Computed properties of ZrTiZn (P4/nmm)

This crystal was derived from ZrTiCu (P4/nmm) by replacing Cu by Zn.

How was it computed?
The geometry is from r2SCAN (our DFT code, 500 eV cutoff) under symmetry constraints. Values from the hybrid HSE06 (our DFT code) follow a separate relaxation.

Computing times, on virtual CPUs of a shared AMD EPYC server
Method | k-points | One run
r2SCAN (our DFT code) | 13×13×4 | 43 s on 1 CPU
r2SCAN-L (VASP) | 13×13×4 | not given
r2SCAN+SOC (our DFT code) | 13×13×4 | 2 min on 2 CPUs
HSE06 (our DFT code) | 11×11×3 | 44 s on 4 CPUs
PBEsol+DMFT (w2dynamics) | 14×14×4 | not given
One run is the wall time to compute the 6-atom cell from scratch, at fixed geometry with those k-points, plus any analysis of its bands, orbitals and charges, which differs between methods. DMFT's k-points and times are for primitive cells, which can have fewer atoms, and one run covers its bands and all the iterations of its loop.

The plasma energy is the unscreened one, from the bands' slopes on the Fermi surface, which was sampled on a fine grid of its own, and not on the k-mesh. It is not the plasmon's energy, which is shifted by transitions between bands. Among metals that have been measured, Drude fits to optical data mostly come within 10% of such values for simple and noble metals. They are up to about 40% lower for transition metals and their compounds, and lower still for strongly correlated ones. The mean over directions is a root mean square, and can be far from the value in any one direction: here the values in the basal plane and along c differ by a factor of up to 1.5. The resistivity is only the part that phonons cause in a perfect, ordered crystal, by the Boltzmann equation with harmonic phonons and no thermal expansion. In tests, half of 74 compounds measured 1.1 to 2 times r2SCAN's value, or 1.2 to 2.1 times PBEsol's, in part from their defects. A quarter measured more, carbides often several times as much, and a few about a third less than was computed. With a mean free path under about 3 nm a real metal's resistivity begins to saturate. That is left out, and may be why PBEsol puts titanium's and vanadium's about 25% high. Vanadium's is 60% high in r2SCAN, which makes its coupling too strong. The mean over directions is the inverse of the mean conductivity, and is near a polycrystal's value. HSE06 tends to make a metal's bands too wide and its moments too large, so a GGA is often nearer to measurement.

What does the calculation predict?
Property | Method and value
Formation energy (eV/atom) | r2SCAN gives −0.181, HSE06 gives −0.160
Volume per atom (Å³) | r2SCAN gives 18.14, HSE06 gives 18.33
Resistivity from phonons at 300 K (mean over directions), in μΩ cm | r2SCAN gives 76.4
Drude plasma energy (mean over directions), in eV | r2SCAN gives 3.70

It has no band gap in r2SCAN, and the states at the Fermi level are mainly Zr d and Ti d. It has none in HSE06 either. Dynamical mean-field theory (PBEsol+DMFT in w2dynamics; U = 3.7 eV and J = 0.57 eV on Ti d) describes the paramagnet at 600 K. Such results depend on U and J. The paramagnet is a Fermi liquid. It has a mass enhancement of 1.1 and no large unscreened d moment.

What is known of its stability?
At 0 K, r2SCAN finds no imaginary vibration in a supercell of 192 atoms.

Where are the atoms?
The crystal is tetragonal, P4/nmm (No. 129, origin choice 1), with a = 3.128 Å, c = 11.123 Å. Its sites are Ti 2c (1/2, 0, 0.4220); Zn 2c (0, 1/2, 0.2781); Zr 2c (1/2, 0, 0.1038).